Relaxed structures: Ca4Sn3GeN8

One point defect at a time was put into Ca4Sn3GeN8: Ca vacancy (site 2 of 2); Ca interstitial; He interstitial. The perfect cell has 32 atoms. Its lattice was held, and the atoms relaxed.

Ca4Sn3GeN8 (R-3m), relaxed in r2SCAN:
{"group": "R-3m", "cell": {"a": 6.531, "c": 16.427}, "sites": [["Ca", "3a", 0, 0, 0], ["Ca", "9e", 0, 0.5, 0], ["Ge", "3b", 0, 0, 0.5], ["N", "6c", 0, 0, 0.2392], ["N", "18h", 0.0102, 0.5051, 0.2375], ["Sn", "9d", 0, 0.5, 0.5]]}

Ca4Sn3GeN8 (R-3m), relaxed in PBEsol:
{"group": "R-3m", "cell": {"a": 6.522, "c": 16.335}, "sites": [["Ca", "3a", 0, 0, 0], ["Ca", "9e", 0, 0.5, 0], ["Ge", "3b", 0, 0, 0.5], ["N", "6c", 0, 0, 0.2399], ["N", "18h", 0.0107, 0.5054, 0.2382], ["Sn", "9d", 0, 0.5, 0.5]]}

A neutral Ca vacancy (site 2 of 2) in Ca4Sn3GeN8 (R-3m), 32-atom cell, spin-polarized, relaxed in r2SCAN:
{"group": "C2/m", "cell": {"a": 11.312, "b": 6.531, "c": 11.583, "beta": 109.0}, "sites": [["Ca", "2a", 0, 0, 0], ["Ca", "2b", 0, 0.5, 0], ["Ca", "2d", 0, 0.5, 0.5], ["Ca", "4e", 0.25, 0.25, 0], ["Ca", "4f", 0.25, 0.25, 0.5], ["Ge", "4i", 0.2444, 0, 0.7464], ["N", "4i", 0.1188, 0.5, 0.8593], ["N", "4i", 0.1222, 0.5, 0.3571], ["N", "4i", 0.1223, 0, 0.353], ["N", "4i", 0.1238, 0, 0.8569], ["N", "8j", 0.1321, 0.2582, 0.1415], ["N", "8j", 0.1395, 0.2421, 0.6508], ["Sn", "4i", 0.2472, 0, 0.2441], ["Sn", "8j", 0.0007, 0.2471, 0.2533]]}

A neutral Ca vacancy (site 2 of 2) in Ca4Sn3GeN8 (R-3m), 32-atom cell, spin-polarized, relaxed in PBEsol:
{"group": "C2/m", "cell": {"a": 11.296, "b": 6.522, "c": 11.522, "beta": 109.07}, "sites": [["Ca", "2a", 0, 0, 0], ["Ca", "2b", 0, 0.5, 0], ["Ca", "2d", 0, 0.5, 0.5], ["Ca", "4e", 0.25, 0.25, 0], ["Ca", "4f", 0.25, 0.25, 0.5], ["Ge", "4i", 0.2451, 0, 0.7461], ["N", "4i", 0.119, 0.5, 0.8607], ["N", "4i", 0.1227, 0, 0.3539], ["N", "4i", 0.1232, 0.5, 0.358], ["N", "4i", 0.1245, 0, 0.858], ["N", "8j", 0.1317, 0.2591, 0.1406], ["N", "8j", 0.1392, 0.2429, 0.6498], ["Sn", "4i", 0.2478, 0, 0.2447], ["Sn", "8j", 0.0004, 0.2469, 0.2535]]}

A neutral Ca interstitial in Ca4Sn3GeN8 (R-3m), 32-atom cell, relaxed in r2SCAN:
{"group": "R3m", "cell": {"a": 6.531, "c": 32.855}, "sites": [["Ca", "3a", 0, 0, 0.4958], ["Ca", "3a", 0, 0, 0.7283], ["Ca", "3a", 0, 0, 0.9938], ["Ca", "9b", 0.0096, 0.5048, 0.998], ["Ca", "9b", 0.1819, 0.3637, 0.8406], ["Ge", "3a", 0, 0, 0.255], ["Ge", "3a", 0, 0, 0.8], ["N", "3a", 0, 0, 0.1189], ["N", "3a", 0, 0, 0.3794], ["N", "3a", 0, 0, 0.621], ["N", "3a", 0, 0, 0.8877], ["N", "9b", 0.1689, 0.3377, 0.4501], ["N", "9b", 0.1705, 0.3409, 0.2148], ["N", "9b", 0.1798, 0.3596, 0.9506], ["N", "9b", 0.1814, 0.3628, 0.7064], ["Sn", "9b", 0.0053, 0.5026, 0.2505], ["Sn", "9b", 0.0113, 0.5057, 0.7456]]}

A neutral Ca interstitial in Ca4Sn3GeN8 (R-3m), 32-atom cell, relaxed in PBEsol:
{"group": "R3m", "cell": {"a": 6.522, "c": 32.669}, "sites": [["Ca", "3a", 0, 0, 0.0063], ["Ca", "3a", 0, 0, 0.2715], ["Ca", "3a", 0, 0, 0.5042], ["Ca", "9b", 0.0312, 0.5156, 0.4927], ["Ca", "9b", 0.1715, 0.343, 0.3354], ["Ge", "3a", 0, 0, 0.1995], ["Ge", "3a", 0, 0, 0.7454], ["N", "3a", 0, 0, 0.1131], ["N", "3a", 0, 0, 0.3786], ["N", "3a", 0, 0, 0.621], ["N", "3a", 0, 0, 0.8807], ["N", "9b", 0.0037, 0.5019, 0.8827], ["N", "9b", 0.0068, 0.5034, 0.1188], ["N", "9b", 0.026, 0.513, 0.3825], ["N", "9b", 0.0284, 0.5142, 0.6273], ["Sn", "9b", 0.1692, 0.3384, 0.0828], ["Sn", "9b", 0.1722, 0.3444, 0.5878]]}

A neutral He interstitial in Ca4Sn3GeN8 (R-3m), 32-atom cell, relaxed in r2SCAN:
33
Lattice="-6.5308 0 0 -3.2654 -5.6558 0 -3.2654 -1.8853 10.9516" pbc="T T T"
N -6.535 -3.768 1.526
N -3.258 -3.716 1.547
N -4.852 -0.969 1.538
N -1.676 -0.976 1.547
Sn -8.168 -4.711 2.723
Sn -4.893 -4.716 2.656
Sn -6.535 -1.883 2.723
Ge -3.321 -1.853 2.725
N -6.541 -5.747 3.847
N -4.824 -2.774 3.847
N -9.789 -5.66 3.896
N -8.186 -2.815 3.915
He -4.941 -4.688 4.986
Ca -8.169 -6.595 5.465
Ca -9.763 -3.749 5.483
Ca -6.601 -3.73 5.5
Ca -8.166 -0.983 5.483
N -8.193 -4.734 7.036
N -3.262 -1.887 7.019
N -6.527 -1.849 7.036
N -4.795 -4.773 7.154
Sn -6.526 -5.659 8.222
Ge -9.816 -5.645 8.233
Sn -8.157 -2.832 8.228
Sn -4.893 -2.83 8.222
N -11.379 -6.588 9.392
N -8.219 -6.566 9.362
N -9.78 -3.819 9.392
N -6.529 -3.772 9.407
Ca -11.427 -4.715 10.948
Ca -8.158 -4.712 10.941
Ca -9.782 -1.894 10.941
Ca -6.529 -1.891 10.941

A neutral He interstitial in Ca4Sn3GeN8 (R-3m), 32-atom cell, relaxed in PBEsol:
33
Lattice="-6.5215 0 0 -3.2607 -5.6478 0 -3.2607 -1.8826 10.8898" pbc="T T T"
N -6.526 -3.763 1.504
N -3.252 -3.705 1.528
N -4.845 -0.968 1.517
N -1.678 -0.979 1.528
Sn -4.886 -4.709 2.638
Sn -8.155 -4.708 2.707
Sn -6.522 -1.88 2.707
Ge -3.303 -1.858 2.71
N -6.531 -5.739 3.836
N -4.817 -2.771 3.836
N -9.776 -5.651 3.886
N -8.183 -2.806 3.899
He -4.938 -4.679 4.957
Ca -8.157 -6.586 5.432
Ca -9.752 -3.744 5.453
Ca -6.595 -3.723 5.469
Ca -8.155 -0.978 5.453
N -8.185 -4.73 6.987
N -3.258 -1.884 6.967
N -6.518 -1.842 6.987
N -4.785 -4.768 7.107
Sn -6.515 -5.652 8.176
Ge -9.795 -5.64 8.186
Sn -8.146 -2.827 8.183
Sn -4.885 -2.827 8.176
N -8.212 -6.554 9.318
N -11.361 -6.579 9.352
N -9.765 -3.815 9.352
N -6.519 -3.766 9.366
Ca -11.408 -4.709 10.883
Ca -8.146 -4.704 10.88
Ca -9.769 -1.89 10.879
Ca -6.521 -1.889 10.88
